Relaxed structures: La3LuNi4Sn2

In La3LuNi4Sn2, every Ni atom was replaced by Co, Cu, Ru or Pt. Each began in the structure of La3LuNi4Sn2, and the atoms and the lattice relaxed within its symmetry.

La3LuNi4Sn2 (Amm2), relaxed in PBEsol (VASP):
{"group": "Amm2", "cell": {"a": 3.76, "b": 10.365, "c": 10.609}, "sites": [["La", "2a", 0, 0, 0.324], ["La", "4d", 0, 0.1786, 0.9963], ["Lu", "2a", 0, 0, 0.6763], ["Ni", "2b", 0.5, 0, 0.1198], ["Ni", "2b", 0.5, 0, 0.873], ["Ni", "4e", 0.5, 0.1169, 0.5125], ["Sn", "4e", 0.5, 0.2407, 0.7446]]}

La3LuPt4Sn2 (Amm2), relaxed in r2SCAN (VASP):
{"group": "Amm2", "cell": {"a": 3.804, "b": 11.246, "c": 11.162}, "sites": [["La", "2a", 0, 0, 0.3255], ["La", "4d", 0, 0.1751, 0], ["Lu", "2a", 0, 0, 0.6709], ["Pt", "2b", 0.5, 0, 0.1215], ["Pt", "2b", 0.5, 0, 0.8574], ["Pt", "4e", 0.5, 0.1246, 0.5127], ["Sn", "4e", 0.5, 0.2385, 0.7496]]}

La3LuRu4Sn2 (Amm2), held on the lattice of La3LuNi4Sn2, relaxed in PBEsol (VASP):
{"group": "Amm2", "cell": {"a": 3.759, "b": 10.364, "c": 10.608}, "sites": [["La", "2a", 0, 0, 0.3166], ["La", "4d", 0, 0.1805, 0.9964], ["Lu", "2a", 0, 0, 0.6788], ["Ru", "2b", 0.5, 0, 0.1266], ["Ru", "2b", 0.5, 0, 0.8791], ["Ru", "4e", 0.5, 0.1198, 0.5075], ["Sn", "4e", 0.5, 0.2411, 0.7456]]}
